Relaxed structures: HgZn2SeTe2

In HgZn2SeTe2, every Zn atom was replaced by Mg or Cd. Each began in the structure of HgZn2SeTe2, and the atoms and the lattice relaxed within its symmetry.

HgCd2SeTe2 (I-4m2), held on the lattice of HgZn2SeTe2, relaxed in PBE (VASP):
{"group": "I-4m2", "cell": {"a": 4.372, "c": 18.633}, "sites": [["Cd", "4e", 0, 0, 0.3249], ["Hg", "2a", 0, 0, 0], ["Se", "2d", 0, 0.5, 0.75], ["Te", "4f", 0, 0.5, 0.0882]]}
